Relaxed structures: WTi2SiC4

In WTi2SiC4, every W atom was replaced by V, Cr, Mo or Ta. Each began in the structure of WTi2SiC4, and the atoms and the lattice relaxed within its symmetry.

WTi2SiC4 (P3m1), relaxed in TM (VASP):
{"group": "P3m1", "cell": {"a": 3.232, "c": 10.852}, "sites": [["C", "1a", 0, 0, 0.7635], ["C", "1b", "1/3", "2/3", 0.5063], ["C", "1b", "1/3", "2/3", 0.9864], ["C", "1c", "2/3", "1/3", 0.2475], ["Si", "1a", 0, 0, 0.9338], ["Ti", "1b", "1/3", "2/3", 0.6954], ["Ti", "1c", "2/3", "1/3", 0.4397], ["W", "1b", "1/3", "2/3", 0.1795]]}

VTi2SiC4 (P3m1), relaxed in r2SCAN+rVV10 (our DFT code):
{"group": "P3m1", "cell": {"a": 3.233, "c": 10.49}, "sites": [["C", "1a", 0, 0, 0.7643], ["C", "1b", "1/3", "2/3", 0.4997], ["C", "1b", "1/3", "2/3", 0.9944], ["C", "1c", "2/3", "1/3", 0.2357], ["Si", "1a", 0, 0, 0.9417], ["Ti", "1b", "1/3", "2/3", 0.6955], ["Ti", "1c", "2/3", "1/3", 0.4349], ["V", "1b", "1/3", "2/3", 0.1858]]}

VTi2SiC4 (P3m1), relaxed in HSE06 (our DFT code):
{"group": "P3m1", "cell": {"a": 3.221, "c": 10.49}, "sites": [["C", "1a", 0, 0, 0.7642], ["C", "1b", "1/3", "2/3", 0.4995], ["C", "1b", "1/3", "2/3", 0.995], ["C", "1c", "2/3", "1/3", 0.2353], ["Si", "1a", 0, 0, 0.9423], ["Ti", "1b", "1/3", "2/3", 0.6957], ["Ti", "1c", "2/3", "1/3", 0.4346], ["V", "1b", "1/3", "2/3", 0.1855]]}

CrTi2SiC4 (P3m1), spin-polarized, relaxed in r2SCAN+rVV10 (our DFT code):
{"group": "P3m1", "cell": {"a": 3.239, "c": 10.391}, "sites": [["C", "1a", 0, 0, 0.7633], ["C", "1b", "1/3", "2/3", 0.4977], ["C", "1b", "1/3", "2/3", 0.9941], ["C", "1c", "2/3", "1/3", 0.2346], ["Cr", "1b", "1/3", "2/3", 0.1885], ["Si", "1a", 0, 0, 0.9435], ["Ti", "1b", "1/3", "2/3", 0.6967], ["Ti", "1c", "2/3", "1/3", 0.4335]]}

CrTi2SiC4 (P3m1), spin-polarized, relaxed in TM (VASP):
{"group": "P3m1", "cell": {"a": 3.242, "c": 10.346}, "sites": [["C", "1a", 0, 0, 0.7651], ["C", "1b", "1/3", "2/3", 0.4971], ["C", "1b", "1/3", "2/3", 0.9951], ["C", "1c", "2/3", "1/3", 0.2311], ["Cr", "1b", "1/3", "2/3", 0.1896], ["Si", "1a", 0, 0, 0.9456], ["Ti", "1b", "1/3", "2/3", 0.6969], ["Ti", "1c", "2/3", "1/3", 0.4316]]}

CrTi2SiC4 (P3m1), spin-polarized, relaxed in HSE06 (our DFT code):
{"group": "P3m1", "cell": {"a": 3.238, "c": 10.404}, "sites": [["C", "1a", 0, 0, 0.7619], ["C", "1b", "1/3", "2/3", 0.4982], ["C", "1b", "1/3", "2/3", 0.993], ["C", "1c", "2/3", "1/3", 0.2381], ["Cr", "1b", "1/3", "2/3", 0.1865], ["Si", "1a", 0, 0, 0.9421], ["Ti", "1b", "1/3", "2/3", 0.6969], ["Ti", "1c", "2/3", "1/3", 0.4353]]}

MoTi2SiC4 (P3m1), relaxed in PBEsol (our DFT code):
{"group": "P3m1", "cell": {"a": 3.233, "c": 10.721}, "sites": [["C", "1a", 0, 0, 0.7612], ["C", "1b", "1/3", "2/3", 0.5044], ["C", "1b", "1/3", "2/3", 0.9872], ["C", "1c", "2/3", "1/3", 0.2479], ["Mo", "1b", "1/3", "2/3", 0.1824], ["Si", "1a", 0, 0, 0.9345], ["Ti", "1b", "1/3", "2/3", 0.6947], ["Ti", "1c", "2/3", "1/3", 0.4396]]}

MoTi2SiC4 (P3m1), relaxed in r2SCAN+rVV10 (our DFT code):
{"group": "P3m1", "cell": {"a": 3.243, "c": 10.766}, "sites": [["C", "1a", 0, 0, 0.7614], ["C", "1b", "1/3", "2/3", 0.5049], ["C", "1b", "1/3", "2/3", 0.9863], ["C", "1c", "2/3", "1/3", 0.248], ["Mo", "1b", "1/3", "2/3", 0.1821], ["Si", "1a", 0, 0, 0.9339], ["Ti", "1b", "1/3", "2/3", 0.6954], ["Ti", "1c", "2/3", "1/3", 0.4399]]}

MoTi2SiC4 (P3m1), relaxed in TM (VASP):
{"group": "P3m1", "cell": {"a": 3.24, "c": 10.787}, "sites": [["C", "1a", 0, 0, 0.763], ["C", "1b", "1/3", "2/3", 0.5055], ["C", "1b", "1/3", "2/3", 0.9857], ["C", "1c", "2/3", "1/3", 0.2473], ["Mo", "1b", "1/3", "2/3", 0.1809], ["Si", "1a", 0, 0, 0.9348], ["Ti", "1b", "1/3", "2/3", 0.6958], ["Ti", "1c", "2/3", "1/3", 0.4391]]}

MoTi2SiC4 (P3m1), relaxed in HSE06 (our DFT code):
{"group": "P3m1", "cell": {"a": 3.23, "c": 10.761}, "sites": [["C", "1a", 0, 0, 0.7613], ["C", "1b", "1/3", "2/3", 0.5047], ["C", "1b", "1/3", "2/3", 0.9868], ["C", "1c", "2/3", "1/3", 0.248], ["Mo", "1b", "1/3", "2/3", 0.1818], ["Si", "1a", 0, 0, 0.9343], ["Ti", "1b", "1/3", "2/3", 0.6955], ["Ti", "1c", "2/3", "1/3", 0.4396]]}

TaTi2SiC4 (P3m1), relaxed in r2SCAN+rVV10 (our DFT code):
{"group": "P3m1", "cell": {"a": 3.304, "c": 10.642}, "sites": [["C", "1a", 0, 0, 0.7575], ["C", "1b", "1/3", "2/3", 0.503], ["C", "1b", "1/3", "2/3", 0.9832], ["C", "1c", "2/3", "1/3", 0.2492], ["Si", "1a", 0, 0, 0.932], ["Ta", "1b", "1/3", "2/3", 0.1854], ["Ti", "1b", "1/3", "2/3", 0.697], ["Ti", "1c", "2/3", "1/3", 0.4448]]}

TaTi2SiC4 (P3m1), relaxed in TM (VASP):
{"group": "P3m1", "cell": {"a": 3.305, "c": 10.633}, "sites": [["C", "1a", 0, 0, 0.7585], ["C", "1b", "1/3", "2/3", 0.5035], ["C", "1b", "1/3", "2/3", 0.9821], ["C", "1c", "2/3", "1/3", 0.2486], ["Si", "1a", 0, 0, 0.9327], ["Ta", "1b", "1/3", "2/3", 0.1843], ["Ti", "1b", "1/3", "2/3", 0.6979], ["Ti", "1c", "2/3", "1/3", 0.4445]]}

TaTi2SiC4 (P3m1), relaxed in HSE06 (our DFT code):
{"group": "P3m1", "cell": {"a": 3.299, "c": 10.639}, "sites": [["C", "1a", 0, 0, 0.7567], ["C", "1b", "1/3", "2/3", 0.503], ["C", "1b", "1/3", "2/3", 0.9827], ["C", "1c", "2/3", "1/3", 0.2501], ["Si", "1a", 0, 0, 0.9317], ["Ta", "1b", "1/3", "2/3", 0.1854], ["Ti", "1b", "1/3", "2/3", 0.6973], ["Ti", "1c", "2/3", "1/3", 0.445]]}

VTi2SiC4 (P3m1), held on the lattice of WTi2SiC4, relaxed in r2SCAN (our DFT code):
{"group": "P3m1", "cell": {"a": 3.241, "c": 10.843}, "sites": [["C", "1a", 0, 0, 0.7658], ["C", "1b", "1/3", "2/3", 0.5017], ["C", "1b", "1/3", "2/3", 0.9942], ["C", "1c", "2/3", "1/3", 0.2365], ["Si", "1a", 0, 0, 0.9407], ["Ti", "1b", "1/3", "2/3", 0.6953], ["Ti", "1c", "2/3", "1/3", 0.4344], ["V", "1b", "1/3", "2/3", 0.1834]]}

VTi2SiC4 (P3m1), held on the lattice of WTi2SiC4, relaxed in PBEsol (our DFT code):
{"group": "P3m1", "cell": {"a": 3.229, "c": 10.779}, "sites": [["C", "1a", 0, 0, 0.7656], ["C", "1b", "1/3", "2/3", 0.5009], ["C", "1b", "1/3", "2/3", 0.9956], ["C", "1c", "2/3", "1/3", 0.2363], ["Si", "1a", 0, 0, 0.9415], ["Ti", "1b", "1/3", "2/3", 0.6941], ["Ti", "1c", "2/3", "1/3", 0.4338], ["V", "1b", "1/3", "2/3", 0.1842]]}

VTi2SiC4 (P3m1), held on the lattice of WTi2SiC4, relaxed in r2SCAN+rVV10 (our DFT code):
{"group": "P3m1", "cell": {"a": 3.236, "c": 10.821}, "sites": [["C", "1a", 0, 0, 0.7658], ["C", "1b", "1/3", "2/3", 0.5016], ["C", "1b", "1/3", "2/3", 0.9944], ["C", "1c", "2/3", "1/3", 0.2365], ["Si", "1a", 0, 0, 0.9408], ["Ti", "1b", "1/3", "2/3", 0.6951], ["Ti", "1c", "2/3", "1/3", 0.4342], ["V", "1b", "1/3", "2/3", 0.1835]]}

VTi2SiC4 (P3m1), held on the lattice of WTi2SiC4, relaxed in HSE06 (our DFT code):
{"group": "P3m1", "cell": {"a": 3.227, "c": 10.814}, "sites": [["C", "1a", 0, 0, 0.7655], ["C", "1b", "1/3", "2/3", 0.5013], ["C", "1b", "1/3", "2/3", 0.9949], ["C", "1c", "2/3", "1/3", 0.236], ["Si", "1a", 0, 0, 0.9414], ["Ti", "1b", "1/3", "2/3", 0.6954], ["Ti", "1c", "2/3", "1/3", 0.4341], ["V", "1b", "1/3", "2/3", 0.1833]]}
